Relaxed structures: Ge2S2TeSe

Biaxial strain was applied to a sheet of Ge2S2TeSe in its plane. Positive strain is tensile. Only the atoms relaxed in the strained cells.

A sheet of Ge2S2TeSe, -1.6% biaxial strain in its plane, relaxed in LDA (GPAW):
6
Lattice="-5.3182 3.0705 0 -1.6601 -2.8753 0 0 0 15.9779" pbc="T T F"
S -5.225 1.1 6.437
S -1.77 1.022 6.541
Ge -5.252 3.032 7.752
Ge -3.49 0.098 7.905
Se -3.612 2.085 9.391
Te -1.755 -0.904 9.758

A sheet of Ge2S2TeSe, -0.8% biaxial strain in its plane, relaxed in LDA (GPAW):
6
Lattice="-5.3615 3.0955 0 -1.6736 -2.8987 0 0 0 15.9779" pbc="T T F"
S -5.267 1.109 6.443
S -1.793 1.035 6.551
Ge -5.289 3.054 7.749
Ge -3.515 0.097 7.913
Se -3.642 2.103 9.385
Te -1.768 -0.912 9.741

A sheet of Ge2S2TeSe, +0.8% biaxial strain in its plane, relaxed in LDA (GPAW):
6
Lattice="-5.448 3.1454 0 -1.7006 -2.9455 0 0 0 15.9779" pbc="T T F"
S -5.355 1.128 6.455
S -1.836 1.06 6.569
Ge -5.366 3.098 7.747
Ge -3.568 0.096 7.921
Se -3.698 2.135 9.375
Te -1.797 -0.926 9.716

A sheet of Ge2S2TeSe, +1.6% biaxial strain in its plane, relaxed in LDA (GPAW):
6
Lattice="-5.4912 3.1703 0 -1.7141 -2.9688 0 0 0 15.9779" pbc="T T F"
S -5.4 1.139 6.461
S -1.856 1.072 6.576
Ge -5.404 3.12 7.747
Ge -3.595 0.096 7.924
Se -3.725 2.15 9.369
Te -1.811 -0.933 9.706
